Monoclinic TiIr2PdSi4 from first principles

TiIr2PdSi4 was derived from TiIr2NiSi4 (Pm; itself made from TiSi by substitution) by replacing Ni by Pd.

We optimised the atoms and lattice with plane-wave PBEsol in VASP, keeping the symmetry.

Computing times, on virtual CPUs of a shared Intel Xeon server
Method | k-points | One run
PBEsol (VASP) | 8×10×6 | 3.7 min on 1 CPU
One run is the wall time to compute the 8-atom cell from scratch, at fixed geometry with those k-points, plus any analysis of its bands, orbitals and charges, which differs between methods.

A machine-learned potential finds that this structure, once disturbed, distorts and gains at least 150 meV per atom. The density of states is a broadened average over interpolated bands, and can be 20% or more from the value at the Fermi level itself.

{"space_group": "Pm (No. 6)", "abc_angstrom": [4.994, 3.949, 5.784], "angles": [90, 96.2, 90], "sites": [["Si", "1b", 0.8323, 0.5, 0.5299], ["Si", "1a", 0.3079, 0, 0.4239], ["Si", "1a", 0.2899, 0, 0.9712], ["Si", "1b", 0.6064, 0.5, 0.0776], ["Ti", "1a", 0.7744, 0, 0.8112], ["Pd", "1b", 0.3047, 0.5, 0.6992], ["Ir", "1a", 0.7587, 0, 0.3016], ["Ir", "1b", 0.1256, 0.5, 0.1854]]}

Property | PBEsol
Formation energy (eV/atom) | −0.496
Volume per atom (Å³) | 14.17
Density of states at E_F (states/eV per atom) | 0.34

It has no band gap in PBEsol, and the states at the Fermi level are mainly Ti d and Ir d. Local-orbital vdW-DF in the program SIESTA has no result, as its relaxation didn't settle in 14 steps. r2SCAN+rVV10 in the program VASP has no result, as its relaxation didn't settle in 14 steps.